Crystal record: CsGaMnO4 (Imm2)

The starting structure is that of CsAlTiO4 (Imm2), with Ti replaced by Mn, and Al replaced by Ga.

Method
VASP relaxed the atoms and the lattice in PBE+U, with PBE PAW potentials (O, Mn_pv, Ga_d, Cs_sv), a 520 eV cutoff, Gaussian smearing of 0.05 eV, U = 3.9 eV on Mn d and 5×5×5 k-points along the computed cell's own vectors. r2SCAN was run once at that geometry, with no U, from the same starting spins. The spins are collinear and spin–orbit coupling is left out, so no moment has an orbital part. An atom's moment is the part within a sphere round it, so the atoms' moments needn't add up to the cell's. In a test, such moments on V to Ni lay typically 0.2 to 0.4 μB from measured ordered moments. In a test, a search of spin orders like the one below ended with antiparallel spins for three in four known antiferromagnets, and with parallel ones for seven in eight ferromagnets.

Computing times, on virtual CPUs of a shared server
Method | k-points | Work | Runs | Total CPU time
PBE+U (VASP) | 5×5×5 | 1 cell of 14 atoms, relaxed | 10 | 8.3 h
r2SCAN (VASP) | 5×5×5 | 1 cell of 14 atoms, fixed geometry | 1 | 35 min
A total includes any relaxation, mostly from another method's geometry, and further runs for band edges, spin states, other properties or references, whose cells and meshes can differ.

A machine-learned potential finds that the relaxed structure, once disturbed, distorts and gains about 9 meV per atom or more. In a metal, r2SCAN tends to overstate moments. The PBE+U formation energy is against the pure elements, each relaxed by the same method but with no U on Mn. It includes the fitted corrections of Wang et al. (2021) that the Materials Project uses: −0.687 eV for each O and −1.668 eV for each Mn. In a test on known compounds, such values lay typically 0.05 eV per atom from measured enthalpies, and over 0.18 in one case of ten. It doesn't show whether the crystal is stable against other compounds.

Results
Net spin moment of the 14-atom cell: PBE+U gives 6.00 μB, r2SCAN gives 6.00 μB
Formation energy: PBE+U gives −1.907 eV/atom
Volume: PBE+U gives 19.29 Å³ per atom

In PBE+U the state given has parallel spins, and no gap or one of under 0.1 eV. Its spins started with sizes of 5 μB on Mn. The crystal was first relaxed from a start with parallel spins, and two other patterns of signs were then tried at that geometry. The first state is the one given. The nearest other had antiparallel spins that cancel, and lay 20 meV per atom of Mn above it. An order that wasn't tried may lie lower. The relaxation kept the symmetry of the atoms and their starting spins. Any distortions of under 0.02 Å were then averaged out.

Structure
The crystal is orthorhombic (Imm2). Its 14-atom cell in extended XYZ format, in Å:
14
Lattice="-2.8459 4.6418 5.1109 2.8459 -4.6418 5.1109 2.8459 4.6418 -5.1109" pbc="T T T"
O 1.431 -2.136 2.464
O 4.261 -2.136 2.464
O 1.431 2.136 2.464
O 4.261 2.136 2.464
O 0 1.855 4.984
O 2.846 2.787 -0.127
O 0 4.642 3.923
O 0 0 7.226
Mn 2.846 2.889 1.657
Mn 0 1.753 6.768
Ga 0 2.89 3.419
Ga 2.846 1.751 -1.691
Cs 2.846 0 4.325
Cs 0 0 0.547

Spin moments in μB, in the same order of atoms:
PBE+U: −0.06 −0.06 −0.06 −0.06 −0.07 −0.07 0.00 −0.15 3.14 3.14 0.03 0.03 0.00 0.00
r2SCAN: 0.01 0.01 0.01 0.01 0.01 0.01 0.01 −0.05 2.83 2.83 0.04 0.04 0.00 0.00